Magnetic moments of Hf3Mn8Al (R3m)

The starting structure is that of Zr3Fe8Al (R3m), with Fe replaced by Mn, and Zr replaced by Hf.

VASP relaxed the atoms and the lattice in PBE, with PBE PAW potentials (Al, Mn_pv, Hf_pv), a 520 eV cutoff, Gaussian smearing of 0.1 eV and 6×6×6 k-points along the computed cell's own vectors. The spins are collinear and spin–orbit coupling is left out, so no moment has an orbital part. An atom's moment is the part within a sphere round it, so the atoms' moments needn't add up to the cell's. In a test, such moments on V to Ni lay typically 0.2 to 0.4 μB from measured ordered moments. In a test, a search of spin orders like the one below ended with antiparallel spins for three in four known antiferromagnets, and with parallel ones for seven in eight ferromagnets.

Computing times, on virtual CPUs of a shared Intel Xeon server
Method | k-points | Work | Runs | Total CPU time
PBE (VASP) | 6×6×6 | 1 cell of 24 atoms, relaxed | 9 | 25 h
A total includes any relaxation, mostly from another method's geometry, and further runs for band edges, spin states, other properties or references, whose cells and meshes can differ.

The PBE formation energy is against the pure elements, each relaxed by the same method, and has no fitted corrections. In a test on known compounds, such values lay typically 0.05 eV per atom from measured enthalpies, and over 0.18 in one case of ten. It doesn't show whether the crystal is stable against other compounds.

The crystal is trigonal (R3m). Its 24-atom cell in POSCAR format:
Hf3Mn8Al
1.0
-4.8618 0 0
2.4309 -4.2104 0
2.4309 -1.4035 15.9505
Al Mn Hf
2 16 6
Direct
0.4373 0.5627 0.3119
0.9373 0.0627 0.8119
0.9673 0.0327 0.404
0.2206 0.7794 0.1585
0.9673 0.5307 0.404
0.2206 0.2827 0.1585
0.094 0.906 0.2819
0.3439 0.6561 0.0317
0.4693 0.0327 0.404
0.7173 0.7794 0.1585
0.4673 0.5327 0.904
0.7206 0.2794 0.6585
0.4673 0.0307 0.904
0.7206 0.7827 0.6585
0.594 0.406 0.7819
0.8439 0.1561 0.5317
0.9693 0.5327 0.904
0.2173 0.2794 0.6585
0.6878 0.3122 0.0634
0.4986 0.5014 0.4957
0.751 0.249 0.2529
0.1878 0.8122 0.5634
0.9986 0.0014 0.9957
0.251 0.749 0.7529

Spin moments in μB, in the same order of atoms:
PBE: 0.00 0.00 0.50 −0.62 0.50 −0.62 −0.65 −1.33 0.50 −0.62 −0.50 0.62 −0.50 0.62 0.65 1.33 −0.50 0.62 0.19 −0.15 0.09 −0.19 0.15 −0.09

Property | Method and value
Net spin moment of the 24-atom cell | PBE gives 0.00 μB
Formation energy | PBE gives −0.222 eV/atom
Volume | PBE gives 13.60 Å³ per atom

In PBE the state given has antiparallel spins that cancel, and no gap or one of under 0.1 eV. Its spins started with sizes of 4 μB on some of the Mn. The cell was doubled to hold this order. The crystal was first relaxed from a start with parallel spins, and two other patterns of signs were then tried at that geometry. The lower lay 15 meV per atom of Mn below the first state, so it was relaxed in its turn and is the one given. The first had antiparallel spins that don't cancel, with a net moment of 0.57 μB for this cell. An order that wasn't tried may lie lower. The relaxation kept the symmetry of the atoms and their starting spins. Any distortions of under 0.02 Å were then averaged out.